Relaxed structures: InAl3AsPSb2

One point defect at a time was put into InAl3AsPSb2: In-on-P antisite; Al-on-In antisite. The perfect cell has 32 atoms. Its lattice was held, and the atoms relaxed.

InAl3AsPSb2 (Pmm2), relaxed in r2SCAN (VASP):
{"group": "Pmm2", "cell": {"a": 4.238, "b": 8.41, "c": 5.984}, "sites": [["Al", "1b", 0, 0.5, 0.0169], ["Al", "2h", 0.5, 0.2482, 0.4774], ["As", "1d", 0.5, 0.5, 0.2443], ["In", "1a", 0, 0, 0.0288], ["P", "1c", 0.5, 0, 0.2755], ["Sb", "2g", 0, 0.258, 0.7398]]}

A neutral In-on-P antisite in InAl3AsPSb2 (Pmm2), 32-atom cell, relaxed in r2SCAN (VASP):
{"group": "Fmm2", "cell": {"a": 16.82, "b": 16.951, "c": 11.967}, "sites": [["Al", "8d", 0.119, 0, 0.1313], ["Al", "8d", 0.1439, 0, 0.6425], ["Al", "16e", 0.1245, 0.2475, 0.1362], ["Al", "16e", 0.248, 0.1264, 0.3666], ["As", "8b", 0.25, 0.25, 0.2522], ["As", "8d", 0.2364, 0, 0.2573], ["In", "4a", 0, 0, 0.734], ["In", "8c", 0, 0.119, 0.3665], ["In", "8c", 0, 0.1395, 0.8537], ["P", "4a", 0, 0, 0.2366], ["P", "8c", 0, 0.238, 0.2351], ["Sb", "16e", 0.1284, 0.1252, 0.0003], ["Sb", "16e", 0.1299, 0.1247, 0.5099]]}

A neutral In-on-P antisite in InAl3AsPSb2 (Pmm2), 32-atom cell, relaxed in PBE (VASP):
{"group": "Fmm2", "cell": {"a": 16.968, "b": 17.103, "c": 12.067}, "sites": [["Al", "8d", 0.1188, 0, 0.1313], ["Al", "8d", 0.1442, 0, 0.6423], ["Al", "16e", 0.1243, 0.2476, 0.1361], ["Al", "16e", 0.2481, 0.1266, 0.367], ["As", "8b", 0.25, 0.25, 0.2521], ["As", "8d", 0.2362, 0, 0.2578], ["In", "4a", 0, 0, 0.7327], ["In", "8c", 0, 0.119, 0.3662], ["In", "8c", 0, 0.1396, 0.8535], ["P", "4a", 0, 0, 0.2363], ["P", "8c", 0, 0.2379, 0.2348], ["Sb", "16e", 0.1284, 0.1251, 0.0006], ["Sb", "16e", 0.1299, 0.1246, 0.5101]]}

A neutral Al-on-In antisite in InAl3AsPSb2 (Pmm2), 32-atom cell, relaxed in r2SCAN (VASP):
{"group": "Fmm2", "cell": {"a": 16.82, "b": 16.951, "c": 11.967}, "sites": [["Al", "4a", 0, 0, 0.9828], ["Al", "8b", 0.25, 0.25, 0.4918], ["Al", "8d", 0.2484, 0, 0.9917], ["Al", "16e", 0.1233, 0.1241, 0.2593], ["Al", "16e", 0.1235, 0.1236, 0.7633], ["As", "16e", 0.2494, 0.1246, 0.3772], ["In", "4a", 0, 0, 0.4856], ["In", "8c", 0, 0.248, 0.9861], ["P", "8c", 0, 0.1183, 0.8687], ["P", "8c", 0, 0.126, 0.3625], ["Sb", "8d", 0.1226, 0, 0.1232], ["Sb", "8d", 0.1299, 0, 0.6296], ["Sb", "16e", 0.1287, 0.2491, 0.6313]]}

A neutral Al-on-In antisite in InAl3AsPSb2 (Pmm2), 32-atom cell, relaxed in PBE (VASP):
{"group": "Fmm2", "cell": {"a": 16.968, "b": 17.103, "c": 12.067}, "sites": [["Al", "4a", 0, 0, 0.9822], ["Al", "8b", 0.25, 0.25, 0.4921], ["Al", "8d", 0.2482, 0, 0.9921], ["Al", "16e", 0.123, 0.1241, 0.259], ["Al", "16e", 0.1233, 0.1235, 0.7633], ["As", "16e", 0.2494, 0.1246, 0.3772], ["In", "4a", 0, 0, 0.4853], ["In", "8c", 0, 0.248, 0.986], ["P", "8c", 0, 0.1182, 0.8686], ["P", "8c", 0, 0.1261, 0.3622], ["Sb", "8d", 0.1223, 0, 0.1231], ["Sb", "8d", 0.13, 0, 0.6298], ["Sb", "16e", 0.1288, 0.249, 0.6316]]}
